Relaxed structures: Ag2Cu2PF

In Ag2Cu2PF at 10 GPa, every Cu atom was replaced by Li, Na, In or Au. Each began in the structure of Ag2Cu2PF, and the atoms and the lattice relaxed at 10 GPa within its symmetry.

Ag2Li2PF (P4mm), at 10 GPa, relaxed in LDA:
{"group": "P4mm", "cell": {"a": 3.436, "c": 6.2}, "sites": [["Ag", "1a", 0, 0, 0.6402], ["Ag", "1b", 0.5, 0.5, 0.385], ["F", "1a", 0, 0, 0.13], ["Li", "2c", 0, 0.5, 0.0403], ["P", "1b", 0.5, 0.5, 0.7672]]}

Ag2Na2PF (P4mm), at 10 GPa, relaxed in LDA:
{"group": "P4mm", "cell": {"a": 3.636, "c": 6.553}, "sites": [["Ag", "1a", 0, 0, 0.6439], ["Ag", "1b", 0.5, 0.5, 0.3775], ["F", "1a", 0, 0, 0.1913], ["Na", "2c", 0, 0.5, 0.0312], ["P", "1b", 0.5, 0.5, 0.7279]]}

Ag2In2PF (P4mm), at 10 GPa, relaxed in LDA:
{"group": "P4mm", "cell": {"a": 3.936, "c": 6.349}, "sites": [["Ag", "1a", 0, 0, 0.6714], ["Ag", "1b", 0.5, 0.5, 0.3105], ["F", "1a", 0, 0, 0.3302], ["In", "2c", 0, 0.5, 0.0071], ["P", "1b", 0.5, 0.5, 0.6766]]}

Ag2Au2PF (P4mm), at 10 GPa, relaxed in LDA:
{"group": "P4mm", "cell": {"a": 3.799, "c": 6.175}, "sites": [["Ag", "1a", 0, 0, 0.6593], ["Ag", "1b", 0.5, 0.5, 0.3235], ["Au", "2c", 0, 0.5, 0.993], ["F", "1a", 0, 0, 0.3207], ["P", "1b", 0.5, 0.5, 0.7135]]}
